Relaxed structures: Ge2Si3

One point defect at a time was put into Ge2Si3: Si vacancy (site 6 of 6); Ge vacancy (site 1 of 4); Si-on-Ge antisite (site 1 of 4). The perfect cell has 40 atoms. Its lattice was held, and the atoms relaxed.

Ge2Si3 (R3m), relaxed in PBE (GPAW):
{"group": "R3m", "cell": {"a": 3.949, "c": 48.349}, "sites": [["Ge", "3a", 0, 0, 0.1003], ["Ge", "3a", 0, 0, 0.2993], ["Ge", "3a", 0, 0, 0.5007], ["Ge", "3a", 0, 0, 0.6998], ["Si", "3a", 0, 0, 0.05], ["Si", "3a", 0, 0, 0.2489], ["Si", "3a", 0, 0, 0.4505], ["Si", "3a", 0, 0, 0.6495], ["Si", "3a", 0, 0, 0.851], ["Si", "3a", 0, 0, 0.9]]}

A neutral Si vacancy (site 6 of 6) in Ge2Si3 (R3m), 40-atom cell, relaxed in PBE (GPAW):
{"group": "R3m", "cell": {"a": 7.898, "c": 48.349}, "sites": [["Ge", "3a", 0, 0, 0.0002], ["Ge", "3a", 0, 0, 0.2004], ["Ge", "3a", 0, 0, 0.3998], ["Ge", "3a", 0, 0, 0.8074], ["Ge", "9b", 0.0024, 0.5012, 0.7994], ["Ge", "9b", 0.004, 0.502, 0.4006], ["Ge", "9b", 0.1669, 0.3338, 0.3325], ["Ge", "9b", 0.167, 0.334, 0.5323], ["Si", "3a", 0, 0, 0.0511], ["Si", "3a", 0, 0, 0.251], ["Si", "3a", 0, 0, 0.4501], ["Si", "3a", 0, 0, 0.5994], ["Si", "3a", 0, 0, 0.6486], ["Si", "9b", 0.0012, 0.5006, 0.649], ["Si", "9b", 0.0012, 0.5006, 0.5997], ["Si", "9b", 0.0023, 0.5012, 0.8494], ["Si", "9b", 0.0105, 0.5053, 0.4514], ["Si", "9b", 0.1667, 0.3335, 0.383], ["Si", "9b", 0.1673, 0.3347, 0.5833]]}

A neutral Ge vacancy (site 1 of 4) in Ge2Si3 (R3m), 40-atom cell, relaxed in PBE (GPAW):
{"group": "R3m", "cell": {"a": 7.898, "c": 48.349}, "sites": [["Ge", "3a", 0, 0, 0.5008], ["Ge", "3a", 0, 0, 0.7005], ["Ge", "3a", 0, 0, 0.8998], ["Ge", "9b", 0.0046, 0.5023, 0.9019], ["Ge", "9b", 0.1669, 0.3338, 0.6342], ["Ge", "9b", 0.1675, 0.335, 0.8326], ["Ge", "9b", 0.1727, 0.3454, 0.0318], ["Si", "3a", 0, 0, 0.0977], ["Si", "3a", 0, 0, 0.1477], ["Si", "3a", 0, 0, 0.3409], ["Si", "3a", 0, 0, 0.5519], ["Si", "3a", 0, 0, 0.7511], ["Si", "3a", 0, 0, 0.9503], ["Si", "9b", 0.001, 0.5005, 0.0999], ["Si", "9b", 0.0019, 0.501, 0.1493], ["Si", "9b", 0.0135, 0.5068, 0.9528], ["Si", "9b", 0.1676, 0.3352, 0.8833], ["Si", "9b", 0.1676, 0.3353, 0.6842], ["Si", "9b", 0.1693, 0.3385, 0.083]]}

A neutral Si-on-Ge antisite (site 1 of 4) in Ge2Si3 (R3m), 40-atom cell, relaxed in PBE (GPAW):
{"group": "R3m", "cell": {"a": 7.898, "c": 48.349}, "sites": [["Ge", "3a", 0, 0, 0.4996], ["Ge", "3a", 0, 0, 0.7007], ["Ge", "3a", 0, 0, 0.8997], ["Ge", "9b", 0.001, 0.5005, 0.9], ["Ge", "9b", 0.1667, 0.3334, 0.6336], ["Ge", "9b", 0.1668, 0.3336, 0.8326], ["Ge", "9b", 0.1672, 0.3344, 0.0338], ["Si", "3a", 0, 0, 0.0997], ["Si", "3a", 0, 0, 0.1488], ["Si", "3a", 0, 0, 0.3002], ["Si", "3a", 0, 0, 0.3495], ["Si", "3a", 0, 0, 0.55], ["Si", "3a", 0, 0, 0.7511], ["Si", "3a", 0, 0, 0.95], ["Si", "9b", 0.0003, 0.5001, 0.1001], ["Si", "9b", 0.0004, 0.5002, 0.1491], ["Si", "9b", 0.0048, 0.5024, 0.9503], ["Si", "9b", 0.1667, 0.3334, 0.6838], ["Si", "9b", 0.1668, 0.3335, 0.8829], ["Si", "9b", 0.167, 0.334, 0.0842]]}
